Monoclinic La6As2Se3S from first principles

La6As2Se3S was modelled from La3AsSe2 (Immm) by replacing 25% of the Se by S in an ordered pattern.

The geometry is from PBEsol (our DFT code, 420 eV cutoff) under symmetry constraints. Values from the machine-learned potential SevenNet-l3i5 and r2SCAN (our DFT code) follow a separate relaxation.

Computing times, on virtual CPUs of a shared AMD EPYC server
Method | k-points | One run
PBEsol (our DFT code) | 5×4×5 | 95 s on 1 CPU
OFR2 (VASP) | 5×4×5 | not given
r2SCAN (our DFT code) | 5×4×5 | 2.1 min on 1 CPU
SevenNet-l3i5 | n/a | under 1 s on 1 CPU
One run is the wall time to compute the 12-atom cell from scratch, at fixed geometry with those k-points, plus any analysis of its bands, orbitals and charges, which differs between methods.

The formation energy's elemental references include the S8 molecule. The density of states is a broadened average over interpolated bands, and can be 20% or more from the value at the Fermi level itself. The k-mesh alone can make changes of about 3% in the density of states, so its trend here is hardly resolved.

{"space_group": "C2 (No. 5)", "abc_angstrom": [7.364, 12.744, 7.379], "angles": [90, 109.31, 90], "sites": [["As", "2a", 0, 0.7503, 0], ["As", "2b", 0, 0.2478, 0.5], ["S", "2a", 0, 0.4169, 0], ["Se", "2b", 0, 0.9173, 0.5], ["Se", "2a", 0, 0.0824, 0], ["Se", "2b", 0, 0.5851, 0.5], ["La", "4c", 0.2449, 0.2533, 0.2452], ["La", "4c", 0.2453, 0.5836, 0.2454], ["La", "4c", 0.2442, 0.4132, 0.7541]]}

Property | PBEsol | SevenNet-l3i5 | r2SCAN
Formation energy (eV/atom) | −1.931 | −1.928 | −2.188
Volume per atom (Å³) | 27.23 | 28.18 | 28.42
Bulk modulus (GPa) | 77 | 66 | 73
Density of states within 0.4 eV of E_F (states/eV per atom) | 0.48 | n/a | 0.48
Shear modulus (GPa) | 41 | 30 | 41
Debye temperature from elasticity (K) | 279 | 240 | 280

It has no band gap in PBEsol, and the states at the Fermi level are mainly La d. PBEsol in the program GPAW has no result, as it didn't converge within the allowed steps.

At 0 K, PBEsol finds no imaginary vibration at the zone centre.